Relaxed structures: Sr2N

A uniaxial stress strained Sr2N along [0001]. Positive strain is tensile. The atoms and the rest of the lattice relaxed, so that the only stress is the imposed one.

Sr2N (R-3m), relaxed in PW91 (VASP):
{"group": "R-3m", "cell": {"a": 3.851, "c": 20.927}, "sites": [["N", "3a", 0, 0, 0], ["Sr", "6c", 0, 0, 0.2678]]}

Sr2N (R-3m), relaxed in WC (SIESTA):
{"group": "R-3m", "cell": {"a": 3.777, "c": 20.349}, "sites": [["N", "3a", 0, 0, 0], ["Sr", "6c", 0, 0, 0.266]]}

Sr2N (R-3m), +0.8% uniaxial strain along [0001], relaxed in PBEsol (our DFT code):
{"group": "R-3m", "cell": {"a": 3.789, "c": 20.84}, "sites": [["N", "3a", 0, 0, 0], ["Sr", "6c", 0, 0, 0.268]]}

Sr2N (R-3m), +0.8% uniaxial strain along [0001], relaxed in PW91 (VASP):
{"group": "R-3m", "cell": {"a": 3.849, "c": 21.091}, "sites": [["N", "3a", 0, 0, 0], ["Sr", "6c", 0, 0, 0.2681]]}

Sr2N (R-3m), +0.8% uniaxial strain along [0001], relaxed in WC (SIESTA):
{"group": "R-3m", "cell": {"a": 3.775, "c": 20.512}, "sites": [["N", "3a", 0, 0, 0], ["Sr", "6c", 0, 0, 0.2664]]}

Sr2N (R-3m), +1.6% uniaxial strain along [0001], relaxed in PBEsol (our DFT code):
{"group": "R-3m", "cell": {"a": 3.788, "c": 21.006}, "sites": [["N", "3a", 0, 0, 0], ["Sr", "6c", 0, 0, 0.2683]]}

Sr2N (R-3m), +1.6% uniaxial strain along [0001], relaxed in PW91 (VASP):
{"group": "R-3m", "cell": {"a": 3.848, "c": 21.259}, "sites": [["N", "3a", 0, 0, 0], ["Sr", "6c", 0, 0, 0.2685]]}

Sr2N (R-3m), +1.6% uniaxial strain along [0001], relaxed in WC (SIESTA):
{"group": "R-3m", "cell": {"a": 3.772, "c": 20.674}, "sites": [["N", "3a", 0, 0, 0], ["Sr", "6c", 0, 0, 0.2668]]}

Sr2N (R-3m), +2.4% uniaxial strain along [0001], relaxed in PBEsol (our DFT code):
{"group": "R-3m", "cell": {"a": 3.787, "c": 21.171}, "sites": [["N", "3a", 0, 0, 0], ["Sr", "6c", 0, 0, 0.2687]]}

Sr2N (R-3m), +2.4% uniaxial strain along [0001], relaxed in PW91 (VASP):
{"group": "R-3m", "cell": {"a": 3.847, "c": 21.426}, "sites": [["N", "3a", 0, 0, 0], ["Sr", "6c", 0, 0, 0.2689]]}

Sr2N (R-3m), +2.4% uniaxial strain along [0001], relaxed in r2SCAN (our DFT code):
{"group": "R-3m", "cell": {"a": 3.832, "c": 21.557}, "sites": [["N", "3a", 0, 0, 0], ["Sr", "6c", 0, 0, 0.2697]]}

Sr2N (R-3m), +2.4% uniaxial strain along [0001], relaxed in WC (SIESTA):
{"group": "R-3m", "cell": {"a": 3.77, "c": 20.837}, "sites": [["N", "3a", 0, 0, 0], ["Sr", "6c", 0, 0, 0.2671]]}

Sr2N (R-3m), +2.4% uniaxial strain along [0001], other dimensions held, relaxed in PBEsol (our DFT code):
{"group": "R-3m", "cell": {"a": 3.79, "c": 21.171}, "sites": [["N", "3a", 0, 0, 0], ["Sr", "6c", 0, 0, 0.2688]]}

Sr2N (R-3m), +2.4% uniaxial strain along [0001], other dimensions held, relaxed in PW91 (VASP):
{"group": "R-3m", "cell": {"a": 3.851, "c": 21.426}, "sites": [["N", "3a", 0, 0, 0], ["Sr", "6c", 0, 0, 0.269]]}

Sr2N (R-3m), +2.4% uniaxial strain along [0001], other dimensions held, relaxed in WC (SIESTA):
{"group": "R-3m", "cell": {"a": 3.777, "c": 20.837}, "sites": [["N", "3a", 0, 0, 0], ["Sr", "6c", 0, 0, 0.2672]]}
